Trigonal Al5P3Bi2 from first principles

Al5P3Bi2 was built from Al5P3Sb2 (R3m; itself made from AlP by substitution) by replacing Sb by Bi.

Our DFT code relaxed the cell in r2SCAN, with our DFT code's soft PAW datasets, plane waves to 500 eV, Gaussian smearing of 0.1 eV. A copy was also relaxed with PBEsol (our DFT code), the machine-learned potential PET-OMat-S and BEEF-vdW (VASP).

Computing times, on virtual CPUs of a shared AMD EPYC server
Method | k-points | One run
r2SCAN (our DFT code) | 8×8×8 | 1.8 min on 1 CPU
PBEsol (our DFT code) | 8×8×8 | 60 s on 1 CPU
BEEF-vdW (VASP) | 8×8×8 | not given
r2SCAN+D4 (our DFT code) | 8×8×8 | 58 s on 1 CPU
HSE06 (our DFT code) | 8×8×8 | 74 s on 12 CPUs
PET-OMat-S | n/a | under 1 s on 1 CPU
One run is the wall time to compute the 10-atom cell from scratch, at fixed geometry with those k-points, plus any analysis of its bands, orbitals and charges, which differs between methods.

The formation energy's elemental references include orthorhombic P. BEEF-vdW is a GGA with nonlocal correlation for dispersion forces, fitted with surface chemistry in mind. The density of states is a broadened average over interpolated bands, and can be 20% or more from the value at the Fermi level itself.

The crystal is trigonal, R3m (No. 160, hexagonal axes), with a = 4.102 Å, c = 50.777 Å. Its sites are Al 3a (0, 0, 0.0004), 3a (0, 0, 0.5907), 3a (0, 0, 0.1971), 3a (0, 0, 0.8034), 3a (0, 0, 0.4097); P 3a (0, 0, 0.2440), 3a (0, 0, 0.8501), 3a (0, 0, 0.4563); Bi 3a (0, 0, 0.6445), 3a (0, 0, 0.0537).

At 0 K, r2SCAN finds no imaginary vibration at the zone centre.

Formation energy (eV/atom): r2SCAN gives −0.322, PBEsol gives −0.191, PET-OMat-S gives −0.216, BEEF-vdW gives −0.218
Volume per atom (Å³): r2SCAN gives 24.67, PBEsol gives 24.44, PET-OMat-S gives 25.23, BEEF-vdW gives 25.37
Bulk modulus (GPa): PBEsol gives 62, PET-OMat-S gives 56
Density of states at E_F (states/eV per atom): r2SCAN gives 0.07, PBEsol gives 0.11, BEEF-vdW gives 0.09
Shear modulus (GPa): PBEsol gives 29, PET-OMat-S gives 28
Debye temperature from elasticity (K): PBEsol gives 295, PET-OMat-S gives 289
Highest phonon at Γ (cm⁻¹): r2SCAN gives 433, PBEsol gives 423, PET-OMat-S gives 419

It has no band gap in r2SCAN.